Crystal record: InSnTe3 (P-31m)

InSnTe3 was modelled from InGeS3 (P-31m) by replacing Ge by Sn, then replacing S by Te.

r2SCAN+D3(BJ): meta-GGA DFT (our DFT code), gave the structure
HSE06+D3(BJ): hybrid DFT (our DFT code), relaxed for itself
rVV10: plane-wave DFT (our DFT code), relaxed for itself
SCAN: meta-GGA DFT (VASP), at the r2SCAN+D3(BJ) geometry

Computing times, on virtual CPUs of a shared Intel Xeon server
Method | k-points | One run
r2SCAN+D3(BJ) (our DFT code) | 6×6×5 | 2.4 min on 1 CPU
rVV10 (our DFT code) | 6×6×5 | 1.8 min on 1 CPU
SCAN (VASP) | 6×6×5 | not given
HISS (our DFT code) | 3×3×3 | 88 s on 2 CPUs
HSE06+D3(BJ) (our DFT code) | 3×3×3 | 1.8 min on 2 CPUs
One run is the wall time to compute the 10-atom cell from scratch, at fixed geometry with those k-points, plus any analysis of its bands, orbitals and charges, which differs between methods. Semilocal runs correct the energies, forces and stresses of HSE06+D3(BJ) (our DFT code) for a coarse k-mesh, and a single run's time leaves them out.

Spin-orbit coupling is left out of the properties listed below, though the crystal holds Te. HSE06+D3(BJ) (our DFT code): In tests on layered crystals, this functional made a layer's own lattice about 1% too small, and put the layers about 3% too close. The HSE06+D3(BJ) k-mesh is coarse, which can put its gap about 0.05 eV off. The density of states is a broadened average over interpolated bands, and can be 20% or more from the value at the Fermi level itself.

Trigonal, P-31m (No. 162), with a = 7.330 Å, c = 7.420 Å
Te 6k (0, 0.3674, 0.261)
Sn 2e (0, 0, 0.185)
In 2c (1/3, 2/3, 0)

At 0 K, r2SCAN+D3(BJ) finds no imaginary vibration at the zone centre.

Band gap (eV): r2SCAN+D3(BJ) gives 0.48, HSE06+D3(BJ) gives 0.43, rVV10 gives 0.00, SCAN gives 0.32
Formation energy (eV/atom): r2SCAN+D3(BJ) gives −0.267, HSE06+D3(BJ) gives −0.232, rVV10 gives −0.154
Volume per atom (Å³): r2SCAN+D3(BJ) gives 34.52, HSE06+D3(BJ) gives 32.09, rVV10 gives 35.53
Bulk modulus (GPa): HSE06+D3(BJ) gives 33, rVV10 gives 25
Density of states at E_F (states/eV per atom): rVV10 gives 0.13
Shear modulus (GPa): HSE06+D3(BJ) gives 14, rVV10 gives 10
Highest phonon at Γ (cm⁻¹): r2SCAN+D3(BJ) gives 206, HSE06+D3(BJ) gives 217, rVV10 gives 187

In r2SCAN+D3(BJ) the valence edge is mainly Te p; the conduction edge is mainly Te p and In s. The hybrid HISS in our DFT code disagrees on the band gap, giving 0.89 eV.